CdIn2SnO6 (R3)

The starting structure is a calculated one from the Alexandria database (agm004948374).

Our DFT code relaxed the cell in r2SCAN, with our DFT code's soft PAW datasets, plane waves to 500 eV, Gaussian smearing of 0.02 eV. That geometry also served for the hybrid HSE06 (our DFT code). A copy was also relaxed with PBEsol (our DFT code) and the machine-learned potential SevenNet-0.

Computing times, on virtual CPUs of a shared AMD EPYC server
Method | k-points | One run
r2SCAN (our DFT code) | 5×5×5 | 55 s on 1 CPU
PBEsol (our DFT code) | 5×5×5 | 32 s on 1 CPU
MS1 (VASP) | 5×5×5 | not given
r2SCAN+D3(BJ) (our DFT code) | 5×5×5 | 17 s on 1 CPU
HSE06 (our DFT code) | 3×3×3 | 66 s on 1 CPU
RS-DDH (VASP) | 3×3×3 | not given
SevenNet-0 | n/a | under 1 s on 1 CPU
One run is the wall time to compute the 10-atom cell from scratch, at fixed geometry with those k-points, plus any analysis of its bands, orbitals and charges, which differs between methods. One run of RS-DDH (VASP) leaves out the run for its permittivity.

The crystal is trigonal (R3). Its primitive cell in POSCAR format:
CdIn2SnO6
1.0
-1.5922 2.7577 -4.8751
3.1844 0 -4.8751
-1.5922 -2.7577 -4.8751
O Cd In Sn
6 1 2 1
Direct
0.1992 0.5703 0.866
0.5703 0.866 0.1992
0.866 0.1992 0.5703
0.405 0.0924 0.6578
0.0924 0.6578 0.405
0.6578 0.405 0.0924
0.9994 0.9994 0.9994
0.7802 0.7802 0.7802
0.2734 0.2734 0.2734
0.4827 0.4827 0.4827

Cd has 6 O at 2.21 to 2.48 Å; In has 6 O at 2.12 to 2.26 Å; Sn has 6 O at 2.06 to 2.12 Å.

Property | r2SCAN | HSE06 | PBEsol | SevenNet-0
Band gap (eV) | 1.59 | 2.57 | 0.90 | n/a
Formation energy (eV/atom) | −1.727 | n/a | −1.551 | −1.527
Volume per atom (Å³) | 12.84 | n/a | 12.83 | 13.44
Mean static permittivity | 12.1 | n/a | n/a | n/a
Bulk modulus (GPa) | n/a | n/a | 157 | 143
Harmonic-mean electron mass (m_e) | 0.193 | n/a | 0.155 | n/a

In r2SCAN the gap is indirect; the valence edge is mainly O p; the conduction edge is mainly In s and O s.

At 0 K, r2SCAN finds no imaginary vibration at the zone centre.